Relaxed structures: Ta2Nb2Mo2C3

Films of Ta2Nb2Mo2C3 with (001) faces were cut to different thicknesses. Each has the bulk's composition, and bare surfaces. Indices refer to the conventional cell of the ordered crystal (C2/m). The in-plane lattice was held at the bulk's, and all atoms relaxed.

The (001) surface of Ta2Nb2Mo2C3 (C2/m), 7.0 Å film, relaxed in PBEsol (VASP):
9
Lattice="3.0829 0 0 -1.5414 5.5324 0 0 0 17.9471" pbc="T T F"
C 1.541 2.201 6.526
Ta 0 3.66 6.701
Nb 0 0.744 6.864
Mo 1.541 2.277 8.838
C 0 0.793 8.974
Mo 0 4.842 9.109
Nb 0 0.843 11.084
Ta 1.541 3.459 11.246
C 0 4.918 11.421

The (001) surface of Ta2Nb2Mo2C3 (C2/m), 14.0 Å film, relaxed in PBEsol (VASP):
18
Lattice="3.0829 0 0 -1.5414 5.5324 0 0 0 24.9264" pbc="T T F"
C 1.541 2.188 6.544
Ta 0 3.645 6.716
Nb 0 0.73 6.862
Mo 1.541 2.259 8.828
C 0 0.791 8.977
Mo 0 4.852 9.143
Nb 0 0.971 11.109
C 0 5 11.303
Ta 1.541 3.514 11.431
Ta 0 5.191 13.495
C 1.541 3.705 13.623
Nb 0 2.202 13.817
Mo 1.541 3.853 15.783
C 0 2.382 15.949
Mo 1.541 0.914 16.098
Nb 0 2.443 18.065
Ta 1.541 5.06 18.21
C 1.541 0.985 18.383

The (001) surface of Ta2Nb2Mo2C3 (C2/m), 20.9 Å film, relaxed in PBEsol (VASP):
27
Lattice="3.0829 0 0 -1.5414 5.5324 0 0 0 31.9057" pbc="T T F"
C 1.541 2.187 6.542
Ta 0 3.644 6.718
Nb 0 0.73 6.862
Mo 1.541 2.261 8.826
C 0 0.792 8.977
Mo 0 4.856 9.149
Nb 0 0.974 11.105
C 0 5.001 11.306
Ta 1.541 3.515 11.433
Ta 0 5.191 13.482
C 1.541 3.705 13.63
Nb 0 2.202 13.82
Mo 1.541 3.838 15.766
C 0 2.38 15.953
Mo 1.541 0.921 16.139
Nb 0 2.557 18.086
C 1.541 1.054 18.276
Ta 1.541 5.1 18.424
Ta 1.541 1.244 20.473
C 1.541 5.29 20.6
Nb 0 3.785 20.801
Mo 1.541 5.436 22.757
C 0 3.967 22.929
Mo 1.541 2.498 23.08
Nb 0 4.03 25.043
Ta 0 1.115 25.187
C 1.541 2.573 25.364
